Relaxed structures: Fe6Ga2Al

Films of Fe6Ga2Al with (100) faces were cut to different thicknesses. Each has the bulk's composition, and bare surfaces. Indices refer to the conventional cell of the ordered crystal (C2/m). The in-plane lattice was held at the bulk's, and all atoms relaxed.

The (100) surface of Fe6Ga2Al (C2/m), 3.9 Å film, spin-polarized, relaxed in r2SCAN (doubtful: the cells may differ in a second way, such as a distortion that only some of them made, so their differences needn't come from the stated change):
18
Lattice="4.318 0 0 0 13.1248 0 0 0 16.1983" pbc="T T F"
Ga 3.842 4.309 6.746
Ga 3.842 8.816 6.746
Fe 1.683 2.123 6.844
Al 1.683 6.562 6.751
Fe 1.683 11.002 6.844
Fe 3.842 0 6.903
Fe 1.683 0 8.105
Fe 3.842 2.192 8.097
Fe 1.683 4.371 8.102
Fe 3.842 6.562 8.093
Fe 1.683 8.754 8.102
Fe 3.842 10.933 8.097
Fe 1.683 6.562 9.295
Al 3.842 0 9.448
Fe 3.842 4.44 9.354
Fe 3.842 8.685 9.354
Ga 1.683 2.253 9.452
Ga 1.683 10.871 9.452

The (100) surface of Fe6Ga2Al (C2/m), 3.9 Å film, spin-polarized, relaxed in PBEsol (doubtful: the cells may differ in a second way, such as a distortion that only some of them made, so their differences needn't come from the stated change):
18
Lattice="4.2479 0 0 0 12.8603 0 0 0 16.1983" pbc="T T F"
Al 1.656 6.43 6.711
Ga 3.78 4.129 6.772
Ga 3.78 8.732 6.772
Fe 1.655 2.018 6.919
Fe 1.655 10.842 6.919
Fe 3.779 0 6.999
Fe 1.656 4.3 8.027
Fe 3.78 6.43 7.975
Fe 1.656 8.56 8.027
Fe 1.655 0 8.224
Fe 3.779 2.13 8.171
Fe 3.779 10.73 8.171
Fe 1.656 6.43 9.199
Fe 3.78 4.412 9.28
Fe 3.78 8.448 9.28
Ga 1.655 2.301 9.426
Ga 1.655 10.559 9.426
Al 3.779 0 9.487

The (100) surface of Fe6Ga2Al (C2/m), 5.9 Å film, spin-polarized, relaxed in r2SCAN:
27
Lattice="4.318 0 0 0 13.1248 0 0 0 18.1688" pbc="T T F"
Fe 0.04 0 6.531
Fe 2.227 2.091 6.524
Fe 2.227 11.034 6.524
Ga 3.304 4.4 7.086
Al 1.167 6.562 7.148
Ga 3.304 8.725 7.086
Fe 2.214 0 7.669
Fe 0.062 2.174 7.744
Fe 0.062 10.951 7.744
Fe 1.123 4.387 8.419
Fe 3.325 6.562 8.443
Fe 1.123 8.738 8.419
Al 0.085 0 9.084
Ga 2.244 2.125 9.084
Ga 2.244 10.999 9.084
Fe 3.365 4.387 9.75
Fe 1.162 6.562 9.726
Fe 3.365 8.738 9.75
Fe 0.107 2.174 10.425
Fe 0.107 10.951 10.425
Fe 2.274 0 10.5
Al 3.321 6.562 11.021
Ga 1.183 4.4 11.083
Ga 1.183 8.725 11.083
Fe 0.129 0 11.637
Fe 2.26 2.091 11.645
Fe 2.26 11.034 11.645

The (100) surface of Fe6Ga2Al (C2/m), 5.9 Å film, spin-polarized, relaxed in PBEsol:
27
Lattice="4.2479 0 0 0 12.8603 0 0 0 18.1688" pbc="T T F"
Fe 0.016 0 6.562
Fe 2.156 2.058 6.575
Fe 2.156 10.803 6.575
Ga 3.247 4.294 7.127
Ga 3.247 8.567 7.127
Al 1.148 6.43 7.185
Fe 2.17 0 7.668
Fe 0.066 2.119 7.742
Fe 0.066 10.742 7.742
Fe 1.1 4.302 8.431
Fe 3.264 6.43 8.416
Fe 1.1 8.558 8.431
Al 0.083 0 9.084
Ga 2.207 2.107 9.084
Ga 2.207 10.753 9.084
Fe 3.314 4.302 9.738
Fe 3.314 8.558 9.738
Fe 1.151 6.43 9.753
Fe 0.101 2.119 10.427
Fe 0.101 10.742 10.427
Fe 2.245 0 10.5
Ga 1.167 4.294 11.042
Al 3.266 6.43 10.984
Ga 1.167 8.567 11.042
Fe 0.151 0 11.607
Fe 2.259 2.058 11.594
Fe 2.259 10.803 11.594

The (100) surface of Fe6Ga2Al (C2/m), 7.9 Å film, spin-polarized, relaxed in r2SCAN (doubtful: the cells may differ in a second way, such as a distortion that only some of them made, so their differences needn't come from the stated change):
36
Lattice="4.318 0 0 0 13.1248 0 0 0 20.1392" pbc="T T F"
Fe 3.886 0 6.801
Fe 1.726 2.194 6.798
Ga 3.883 4.342 6.813
Al 1.724 6.562 6.822
Ga 3.883 8.783 6.813
Fe 1.726 10.931 6.798
Fe 1.726 0 7.931
Fe 3.885 2.152 8.001
Fe 3.885 10.972 8.001
Fe 1.724 4.36 8.075
Fe 3.883 6.562 8.12
Fe 1.724 8.765 8.075
Al 3.885 0 9.411
Ga 1.726 2.132 9.384
Fe 3.883 4.356 9.421
Fe 1.724 6.562 9.357
Fe 3.883 8.769 9.421
Ga 1.726 10.993 9.384
Fe 3.885 2.207 10.718
Al 3.883 6.562 10.728
Fe 3.885 10.918 10.718
Fe 1.727 0 10.782
Ga 1.724 4.43 10.755
Ga 1.724 8.695 10.755
Fe 3.886 0 12.019
Fe 1.726 2.202 12.064
Fe 3.883 4.41 12.138
Fe 3.883 8.715 12.138
Fe 1.726 10.922 12.064
Fe 1.724 6.562 12.208
Al 1.727 0 13.318
Ga 3.885 2.22 13.326
Fe 1.725 4.369 13.341
Fe 3.882 6.562 13.338
Fe 1.725 8.756 13.341
Ga 3.885 10.904 13.326

The (100) surface of Fe6Ga2Al (C2/m), 7.9 Å film, spin-polarized, relaxed in PBEsol (doubtful: the cells may differ in a second way, such as a distortion that only some of them made, so their differences needn't come from the stated change):
36
Lattice="4.2479 0 0 0 12.8603 0 0 0 20.1392" pbc="T T F"
Fe 1.698 2.136 6.823
Ga 3.821 4.23 6.811
Al 1.696 6.43 6.825
Ga 3.821 8.63 6.811
Fe 1.698 10.724 6.823
Fe 3.822 0 6.859
Fe 1.698 0 7.971
Fe 3.822 2.12 8.013
Fe 3.822 10.74 8.013
Fe 1.697 4.265 8.076
Fe 3.82 6.43 8.119
Fe 1.697 8.596 8.076
Al 3.822 0 9.423
Ga 1.698 2.094 9.399
Fe 3.821 4.267 9.395
Fe 1.697 6.43 9.357
Fe 3.821 8.593 9.395
Ga 1.698 10.766 9.399
Fe 3.822 2.163 10.744
Ga 1.697 4.336 10.741
Al 3.82 6.43 10.716
Ga 1.697 8.524 10.741
Fe 3.822 10.697 10.744
Fe 1.698 0 10.782
Fe 3.822 0 12.02
Fe 1.698 2.165 12.063
Fe 3.821 4.31 12.126
Fe 3.821 8.55 12.126
Fe 1.698 10.695 12.063
Fe 1.697 6.43 12.169
Al 1.698 0 13.314
Ga 3.822 2.2 13.328
Fe 1.697 4.294 13.316
Fe 3.82 6.43 13.281
Fe 1.697 8.566 13.316
Ga 3.822 10.66 13.328
